Relaxed structures: WMo2ReS8

A uniaxial stress strained WMo2ReS8 along [11-20]. Positive strain is tensile. The atoms and the rest of the lattice relaxed, so that the only stress is the imposed one.

WMo2ReS8 (P-6m2), +1% uniaxial strain along [11-20], relaxed in PBE+D3(BJ) (GPAW):
{"group": "Amm2", "cell": {"a": 23.953, "b": 3.179, "c": 5.443}, "sites": [["Mo", "4c", 0.2521, 0, 0.3335], ["Re", "2b", 0.5, 0, 0.6668], ["S", "4c", 0.0657, 0, 0.3324], ["S", "4c", 0.1869, 0, 0.6676], ["S", "4c", 0.3174, 0, 0.6676], ["S", "4c", 0.4354, 0, 0.3323], ["W", "2a", 0, 0, 0.6664]]}

WMo2ReS8 (P-6m2), +2% uniaxial strain along [11-20], relaxed in PBE+D3(BJ) (GPAW):
{"group": "Amm2", "cell": {"a": 23.908, "b": 3.21, "c": 5.433}, "sites": [["Mo", "4c", 0.2522, 0, 0.3341], ["Re", "2b", 0.5, 0, 0.6668], ["S", "4c", 0.0656, 0, 0.3308], ["S", "4c", 0.1871, 0, 0.6689], ["S", "4c", 0.3175, 0, 0.6689], ["S", "4c", 0.4358, 0, 0.331], ["W", "2a", 0, 0, 0.6657]]}

WMo2ReS8 (P-6m2), +3% uniaxial strain along [11-20], relaxed in PBE+D3(BJ) (GPAW):
{"group": "Amm2", "cell": {"a": 23.865, "b": 3.242, "c": 5.422}, "sites": [["Mo", "4c", 0.2523, 0, 0.3347], ["Re", "2b", 0.5, 0, 0.6668], ["S", "4c", 0.0655, 0, 0.3295], ["S", "4c", 0.1872, 0, 0.6703], ["S", "4c", 0.3175, 0, 0.6703], ["S", "4c", 0.4362, 0, 0.3292], ["W", "2a", 0, 0, 0.6651]]}

WMo2ReS8 (P-6m2), +3% uniaxial strain along [11-20], other dimensions held, relaxed in PBE+D3(BJ) (GPAW):
{"group": "Amm2", "cell": {"a": 24.0, "b": 3.242, "c": 5.451}, "sites": [["Mo", "4c", 0.2524, 0, 0.3345], ["Re", "2b", 0.5, 0, 0.6668], ["S", "4c", 0.0651, 0, 0.3302], ["S", "4c", 0.1877, 0, 0.6697], ["S", "4c", 0.3172, 0, 0.6697], ["S", "4c", 0.4368, 0, 0.3298], ["W", "2a", 0, 0, 0.6654]]}
